Relaxed structures: TaNb2P3

In TaNb2P3 at 3 GPa, every Nb atom was replaced by V or Hf. Each began in the structure of TaNb2P3, and the atoms and the lattice relaxed at 3 GPa within its symmetry.

TaV2P3 (Immm), at 3 GPa, relaxed in r2SCAN (VASP):
{"group": "Immm", "cell": {"a": 3.413, "b": 4.843, "c": 10.481}, "sites": [["P", "2a", 0, 0, 0], ["P", "4i", 0, 0, 0.3194], ["Ta", "2d", 0, 0.5, 0], ["V", "4j", 0, 0.5, 0.3554]]}

TaV2P3 (Immm), at 3 GPa, relaxed in PBEsol (VASP):
{"group": "Immm", "cell": {"a": 3.382, "b": 4.811, "c": 10.382}, "sites": [["P", "2a", 0, 0, 0], ["P", "4i", 0, 0, 0.3176], ["Ta", "2d", 0, 0.5, 0], ["V", "4j", 0, 0.5, 0.3541]]}

TaHf2P3 (Immm), at 3 GPa, relaxed in r2SCAN (VASP):
{"group": "Immm", "cell": {"a": 3.621, "b": 5.129, "c": 10.884}, "sites": [["Hf", "4j", 0, 0.5, 0.3342], ["P", "2a", 0, 0, 0], ["P", "4i", 0, 0, 0.3364], ["Ta", "2d", 0, 0.5, 0]]}

TaHf2P3 (Immm), at 3 GPa, relaxed in PBEsol (VASP):
{"group": "Immm", "cell": {"a": 3.594, "b": 5.094, "c": 10.815}, "sites": [["Hf", "4j", 0, 0.5, 0.3332], ["P", "2a", 0, 0, 0], ["P", "4i", 0, 0, 0.3368], ["Ta", "2d", 0, 0.5, 0]]}
